Relaxed structures: PbO

In PbO, every Pb atom was replaced by Mg, Ni, Zn or Cd. Each began in the structure of PbO, and the atoms and the lattice relaxed within its symmetry.

NiO (P4/nmm), spin-polarized, unstable to distortion according to a learned potential, relaxed in rVV10:
{"group": "P4/nmm", "origin": 2, "cell": {"a": 3.762, "c": 3.057}, "sites": [["Ni", "2c", 0.25, 0.25, 0.1279], ["O", "2a", 0.25, 0.75, 0]]}

ZnO (P4/mmm), unstable to distortion according to a learned potential, relaxed in rVV10:
{"group": "P4/mmm", "cell": {"a": 2.86, "c": 3.516}, "sites": [["O", "1a", 0, 0, 0], ["Zn", "1c", 0.5, 0.5, 0]]}
